Crystal record: Hf4NbMoC4N2 (C2)

Hf4NbMoC4N2 was modelled from Hf4NbMoN6 (Amm2; itself made from HfN by substitution) by replacing 66.7% of the N by C in an ordered pattern.

r2SCAN: meta-GGA DFT (our DFT code), gave the structure
HSE06: hybrid DFT (our DFT code), relaxed for itself
HISS+SOC: hybrid DFT (our DFT code), at the r2SCAN geometry
PET-MAD-S 1.6: machine-learned potential, relaxed for itself

Computing times, on virtual CPUs of a shared AMD EPYC server
Method | k-points | One run
r2SCAN (our DFT code) | 6×7×7 | 3.3 min on 1 CPU
r2SCAN (VASP) | 6×7×7 | not given
mBEEF (VASP) | 6×7×7 | not given
r2SCAN+SOC (our DFT code) | 6×7×7 | 3.1 min on 4 CPUs
HISS+SOC (our DFT code) | 6×7×7 | 14 min on 16 CPUs
HSE06 (our DFT code) | 6×7×7 | 4 min on 8 CPUs
PET-MAD-S 1.6 | n/a | under 1 s on 1 CPU
One run is the wall time to compute the 12-atom cell from scratch, at fixed geometry with those k-points, plus any analysis of its bands, orbitals and charges, which differs between methods.

The formation energy's elemental references include diamond-cubic C. HSE06 tends to make a metal's bands too wide and its moments too large, so a GGA is often nearer to measurement. HISS+SOC tends to make a metal's bands too wide and its moments too large, so a GGA is often nearer to measurement. HISS is a doubly range-separated hybrid on PBE, with exact exchange only at middle range. The density of states is a broadened average over interpolated bands, and can be 20% or more from the value at the Fermi level itself.

{"space_group": "C2 (No. 5)", "abc_angstrom": [9.438, 5.446, 5.418], "angles": [90, 90.62, 90], "sites": [["C", "4c", 0.001, 0.0031, 0.2475], ["C", "4c", 0.1575, 0.4981, 0.2484], ["N", "4c", 0.338, 0.0006, 0.2498], ["Nb", "2b", 0, 0.6765, 0.5], ["Mo", "2a", 0, 0.3214, 0], ["Hf", "4c", 0.1696, 0.1677, 0.5046], ["Hf", "4c", 0.3307, 0.3316, 0.0023]]}

At 0 K, PET-MAD-S 1.6 finds no imaginary vibration at the zone centre. Its r2SCAN energy of mixing from Hf4NbMoN6 and Hf4NbMoC6 in the Amm2 structure is −4 meV/atom.

Method | Formation energy (eV/atom) | Volume per atom (Å³) | Bulk modulus (GPa) | Density of states within 0.4 eV of E_F (states/eV per atom)
r2SCAN | −0.957 | 11.60 | n/a | 0.33
HSE06 | −0.872 | 11.51 | n/a | 0.24
HISS+SOC | n/a | n/a | n/a | 0.22
PET-MAD-S 1.6 | −1.026 | 11.55 | 252 | n/a

It has no band gap in r2SCAN. It has none in HISS+SOC or HSE06 either.